Relaxed structures: GeSi7

Biaxial strain was applied to GeSi7 in the (0001) plane. Positive strain is tensile. Indices refer to the conventional cell of the ordered crystal (R3m). On the cubic axes of the simpler crystal in which Si and Ge aren't told apart, (0001) is of the type {111}. The atoms and the rest of the lattice relaxed, so that the only stress is the imposed one.

GeSi7 (R3m), -1.6% biaxial strain in the (0001) plane, relaxed in PBEsol (Quantum ESPRESSO):
{"group": "R3m", "cell": {"a": 3.799, "c": 38.065}, "sites": [["Ge", "3a", 0, 0, 0.9372], ["Si", "3a", 0, 0, 0.125], ["Si", "3a", 0, 0, 0.1867], ["Si", "3a", 0, 0, 0.3755], ["Si", "3a", 0, 0, 0.4372], ["Si", "3a", 0, 0, 0.6262], ["Si", "3a", 0, 0, 0.6878], ["Si", "3a", 0, 0, 0.8743]]}

GeSi7 (R3m), -0.8% biaxial strain in the (0001) plane, relaxed in PBEsol (Quantum ESPRESSO):
{"group": "R3m", "cell": {"a": 3.83, "c": 37.926}, "sites": [["Ge", "3a", 0, 0, 0.9374], ["Si", "3a", 0, 0, 0.1248], ["Si", "3a", 0, 0, 0.1868], ["Si", "3a", 0, 0, 0.3754], ["Si", "3a", 0, 0, 0.4374], ["Si", "3a", 0, 0, 0.6261], ["Si", "3a", 0, 0, 0.6879], ["Si", "3a", 0, 0, 0.8742]]}

GeSi7 (R3m), +0.8% biaxial strain in the (0001) plane, relaxed in PBEsol (Quantum ESPRESSO):
{"group": "R3m", "cell": {"a": 3.892, "c": 37.655}, "sites": [["Ge", "3a", 0, 0, 0.9377], ["Si", "3a", 0, 0, 0.1245], ["Si", "3a", 0, 0, 0.1871], ["Si", "3a", 0, 0, 0.3751], ["Si", "3a", 0, 0, 0.4376], ["Si", "3a", 0, 0, 0.6259], ["Si", "3a", 0, 0, 0.6882], ["Si", "3a", 0, 0, 0.8739]]}

GeSi7 (R3m), +1.6% biaxial strain in the (0001) plane, relaxed in PBEsol (Quantum ESPRESSO):
{"group": "R3m", "cell": {"a": 3.923, "c": 37.528}, "sites": [["Ge", "3a", 0, 0, 0.9378], ["Si", "3a", 0, 0, 0.1244], ["Si", "3a", 0, 0, 0.1872], ["Si", "3a", 0, 0, 0.375], ["Si", "3a", 0, 0, 0.4377], ["Si", "3a", 0, 0, 0.6258], ["Si", "3a", 0, 0, 0.6883], ["Si", "3a", 0, 0, 0.8738]]}

GeSi7 (R3m), +1.6% biaxial strain in the (0001) plane, other dimensions held, relaxed in PBEsol (Quantum ESPRESSO):
{"group": "R3m", "cell": {"a": 3.923, "c": 37.784}, "sites": [["Ge", "3a", 0, 0, 0.9377], ["Si", "3a", 0, 0, 0.1245], ["Si", "3a", 0, 0, 0.1871], ["Si", "3a", 0, 0, 0.3751], ["Si", "3a", 0, 0, 0.4376], ["Si", "3a", 0, 0, 0.6258], ["Si", "3a", 0, 0, 0.6882], ["Si", "3a", 0, 0, 0.8739]]}
